Monoclinic Mg2Hg2Zn3S7 from first principles

This crystal was built from Mg2Cd2Zn3S7 (Cm; itself made from ZnS by substitution) by replacing Cd by Hg.

Method
VASP relaxed the cell in r2SCAN, with PBE PAW potentials (Mg, S, Zn, Hg), a 450 eV cutoff, Gaussian smearing of 0.02 eV. That geometry also served for G0W0@r2SCAN (VASP).

Computing times, on virtual CPUs of a shared Intel Xeon server
Method | k-points | One run
r2SCAN (VASP) | 6×5×6 | 4 min on 16 CPUs
HSE06 (VASP) | 4×3×4 | 26 min on 16 CPUs
G0W0@r2SCAN (VASP) | 3×2×3 | 79 min on 16 CPUs
evGW@r2SCAN (VASP) | 3×2×3 | 96 min on 16 CPUs
One run is the wall time to compute the 14-atom cell from scratch, at fixed geometry with those k-points, plus any analysis of its bands, orbitals and charges, which differs between methods.

The G0W0@r2SCAN gap is rough, as its basis and k-mesh aren't fully converged. Spin-orbit coupling is left out of the properties listed below, though the crystal holds Hg. The formation energy's elemental references include the S8 molecule.

Structure
The crystal is monoclinic (Cm). Its primitive cell in POSCAR format:
Mg2Hg2Zn3S7
1.0
0 3.9541 0
-1.1179 0 5.4994
14.2289 -1.977 -0.0048
Mg S Zn Hg
2 7 3 2
Direct
0.0003 0.9975 0.0007
0.7181 0.7162 0.4363
0.5046 0.7532 0.0092
0.0683 0.3405 0.1366
0.6426 0.8581 0.2852
0.2201 0.4664 0.4403
0.7881 0.0548 0.5763
0.3517 0.6225 0.7035
0.9252 0.1419 0.8505
0.5715 0.5712 0.1431
0.2874 0.287 0.5749
0.8537 0.8578 0.7074
0.1419 0.1481 0.2837
0.4263 0.4348 0.8525

Properties
Property | Method and value
Band gap (eV) | r2SCAN gives 1.80, G0W0@r2SCAN gives 2.58
Formation energy (eV/atom) | r2SCAN gives −0.936
Volume per atom (Å³) | r2SCAN gives 22.10
Harmonic-mean electron mass (m_e) | r2SCAN gives 0.203

In r2SCAN the gap is direct; the valence edge is mainly S p; the conduction edge is mainly S s and Hg s. evGW@r2SCAN tends to overestimate gaps. The self-consistent evGW@r2SCAN in the program VASP gives a band gap of 2.91 eV.

Stability
At 0 K, the machine-learned potential MACE-MPA-0 finds no imaginary vibration in a supercell of 56 atoms.